Relaxed structures: HfC

Hydrostatic pressure was applied to HfC. The atoms and the lattice relaxed at each pressure.

HfC (F-43m), at 4 GPa, relaxed in PBEsol (Quantum ESPRESSO):
{"group": "F-43m", "cell": {"a": 4.956}, "sites": [["C", "4a", 0, 0, 0], ["Hf", "4d", 0.25, 0.25, 0.75]]}

HfC (F-43m), at 8 GPa, relaxed in PBEsol (Quantum ESPRESSO):
{"group": "F-43m", "cell": {"a": 4.921}, "sites": [["C", "4a", 0, 0, 0], ["Hf", "4d", 0.25, 0.25, 0.75]]}

HfC (F-43m), at 12 GPa, relaxed in PBEsol (Quantum ESPRESSO):
{"group": "F-43m", "cell": {"a": 4.888}, "sites": [["C", "4a", 0, 0, 0], ["Hf", "4d", 0.25, 0.25, 0.75]]}
